Relaxed structures: GaSn

In GaSn, a fraction x of the Ga atoms was replaced by In. Every composition used one cell of 6 atoms with 3 of these sites, and the atoms and the lattice relaxed.

InSn (I-4m2), relaxed in PBE:
{"group": "I-4m2", "cell": {"a": 5.939, "c": 3.205}, "sites": [["In", "2a", 0, 0, 0], ["Sn", "2c", 0, 0.5, 0.25]]}
